Relaxed structures: WSe3

Biaxial strain was applied to WSe3 in the (001) plane. Positive strain is tensile. The atoms and the rest of the lattice relaxed, so that the only stress is the imposed one.

WSe3 (P-421m), relaxed in PBE+D3(BJ) (VASP):
{"group": "P-42_1m", "cell": {"a": 11.798, "c": 3.854}, "sites": [["Se", "4e", 0.1314, 0.3686, 0.5012], ["Se", "8f", 0.089, 0.8066, 0.9984], ["W", "4e", 0.2208, 0.2792, 0.0013]]}

WSe3 (P-421m), -1.6% biaxial strain in the (001) plane, relaxed in PBE+D3(BJ) (VASP):
{"group": "P-42_1m", "cell": {"a": 11.61, "c": 3.877}, "sites": [["Se", "4e", 0.1297, 0.3703, 0.5003], ["Se", "8f", 0.0868, 0.8069, 0.9995], ["W", "4e", 0.2197, 0.2803, 0.0006]]}

WSe3 (P-421m), -0.8% biaxial strain in the (001) plane, relaxed in PBE+D3(BJ) (VASP):
{"group": "P-42_1m", "cell": {"a": 11.705, "c": 3.866}, "sites": [["Se", "4e", 0.1306, 0.3694, 0.5006], ["Se", "8f", 0.088, 0.8068, 0.9991], ["W", "4e", 0.2202, 0.2798, 0.0008]]}

WSe3 (P-421m), +0.8% biaxial strain in the (001) plane, relaxed in PBE+D3(BJ) (VASP):
{"group": "P-42_1m", "cell": {"a": 11.893, "c": 3.841}, "sites": [["Se", "4e", 0.1317, 0.3683, 0.5009], ["Se", "8f", 0.0905, 0.8068, 0.9987], ["W", "4e", 0.2209, 0.2791, 0.0012]]}

WSe3 (P-421m), +1.6% biaxial strain in the (001) plane, relaxed in PBE+D3(BJ) (VASP):
{"group": "P-42_1m", "cell": {"a": 11.988, "c": 3.831}, "sites": [["Se", "4e", 0.1324, 0.3676, 0.5012], ["Se", "8f", 0.0917, 0.8067, 0.9985], ["W", "4e", 0.2213, 0.2787, 0.0012]]}

WSe3 (P-421m), +1.6% biaxial strain in the (001) plane, other dimensions held, relaxed in PBE+D3(BJ) (VASP):
{"group": "P-42_1m", "cell": {"a": 11.988, "c": 3.853}, "sites": [["Se", "4e", 0.1338, 0.3662, 0.5004], ["Se", "8f", 0.0911, 0.806, 0.9995], ["W", "4e", 0.2219, 0.2781, 0.0004]]}
